Relaxed structures: Mg2C3

In Mg2C3, one Mg atom in 16 was replaced by Y or Te. All runs used one cell of 40 atoms, in which the atoms and the lattice relaxed.

Mg2C3 (Pnnm), relaxed in optPBE-vdW (VASP):
{"group": "Pnnm", "cell": {"a": 5.3, "b": 6.443, "c": 3.728}, "sites": [["C", "2a", 0, 0, 0], ["C", "4g", 0.2066, 0.1178, 0], ["Mg", "4g", 0.1075, 0.2919, 0.5]]}

Y substituting for Mg in Mg2C3 (Pnnm), 1 in 16, relaxed in r2SCAN (VASP):
40
Lattice="-5.3197 6.4685 0 -5.2431 -6.4067 0 5.2814 -0.0309 7.4742" pbc="T T T"
Mg -7.343 -1.351 0
Mg -2 -1.331 0
C -9.479 -0.815 0
C -4.102 -0.744 0
C -5.212 -0.009 0
C -6.34 0.711 0
C -0.952 0.845 0
Mg -3.164 1.351 0
Y -8.58 1.492 0
C -5.289 6.41 0
C -3.741 2.455 1.84
C -1.514 -2.489 1.858
C -6.831 -2.406 1.89
Mg -4.728 -1.785 1.891
Mg -5.838 1.862 1.862
C -2.667 3.231 1.866
Mg -4.724 4.545 1.888
C -2.636 -3.186 1.962
Mg -0.626 1.927 1.953
C -3.785 -3.844 2.051
Mg -2.088 -1.327 3.728
C 1.084 -0.739 3.713
C -5.298 0.034 3.746
C -0.016 0.003 3.728
C -1.118 0.745 3.747
C -6.399 0.776 3.727
Mg -3.219 1.348 3.691
Mg -2.127 5.11 3.746
Mg -3.181 -5.089 3.783
C -4.197 -0.708 3.761
C -3.823 2.594 5.423
Mg -0.587 -4.511 5.522
C -2.674 3.252 5.512
C -2.629 -3.206 5.608
C -1.549 -2.437 5.584
Mg -4.686 -1.892 5.586
Mg 0.553 -1.816 5.584
Mg -0.556 1.831 5.612
C 1.54 2.424 5.634
C -1.552 3.948 5.616

Y substituting for Mg in Mg2C3 (Pnnm), 1 in 16, relaxed in PBEsol (VASP):
40
Lattice="-5.3278 6.4666 0 -5.2474 -6.4017 0 5.2876 -0.0324 7.4542" pbc="T T T"
Mg -7.35 -1.347 0
Mg -2.008 -1.33 0
C -9.477 -0.801 0
C -4.108 -0.737 0
C -5.224 -0.003 0
C -6.359 0.712 0
C -0.956 0.846 0
Mg -3.164 1.353 0
Y -8.586 1.49 0
C -5.293 6.413 0
C -3.752 2.455 1.836
C -2.637 -3.186 1.949
C -1.511 -2.485 1.85
C -6.833 -2.402 1.886
Mg -4.732 -1.784 1.885
Mg -5.85 1.864 1.856
Mg -0.627 1.923 1.946
C -2.672 3.231 1.862
Mg -4.73 4.546 1.883
C -3.79 -3.848 2.032
Mg -2.091 -1.325 3.717
C 1.089 -0.743 3.703
C -5.304 0.034 3.735
C -0.016 0.002 3.719
C -1.122 0.746 3.737
C -6.409 0.778 3.717
Mg -3.222 1.346 3.684
Mg -2.131 5.109 3.738
Mg -3.182 -5.088 3.77
C -4.198 -0.71 3.751
C -3.83 2.587 5.422
Mg -0.586 -4.511 5.509
C -2.677 3.248 5.505
C -2.632 -3.203 5.592
C -1.546 -2.435 5.568
Mg -4.69 -1.888 5.571
Mg 0.555 -1.816 5.569
Mg -0.562 1.832 5.598
C 1.535 2.422 5.618
C -1.552 3.949 5.604

Y substituting for Mg in Mg2C3 (Pnnm), 1 in 16, relaxed in optPBE-vdW (VASP):
40
Lattice="-5.3525 6.5244 0 -5.2788 -6.4648 0 5.3157 -0.0298 7.5081" pbc="T T T"
Mg -7.396 -1.356 0
Mg -2.019 -1.343 0
C -9.548 -0.83 0
C -4.135 -0.755 0
C -5.246 -0.008 0
C -6.378 0.719 0
C -0.951 0.86 0
Mg -3.179 1.357 0
Y -8.635 1.49 0
C -5.321 6.468 0
C -3.761 2.473 1.849
C -1.53 -2.503 1.868
C -6.882 -2.426 1.898
Mg -4.761 -1.811 1.898
Mg -5.875 1.884 1.869
C -2.685 3.259 1.874
Mg -4.759 4.581 1.897
C -2.651 -3.216 1.967
Mg -0.624 1.948 1.958
C -3.802 -3.885 2.057
Mg -2.105 -1.333 3.747
C 1.086 -0.75 3.73
C -0.016 0.004 3.745
C -6.434 0.787 3.745
Mg -3.235 1.354 3.707
Mg -3.198 -5.14 3.801
C -4.229 -0.72 3.778
C -5.331 0.033 3.763
C -1.118 0.757 3.763
Mg -2.142 5.161 3.761
Mg -0.587 -4.546 5.55
C -3.839 2.609 5.451
C -2.688 3.279 5.541
C -2.648 -3.235 5.634
C -1.566 -2.456 5.61
Mg -4.722 -1.914 5.611
Mg 0.554 -1.841 5.61
Mg -0.56 1.854 5.639
C -1.567 3.992 5.64
C 1.555 2.443 5.659
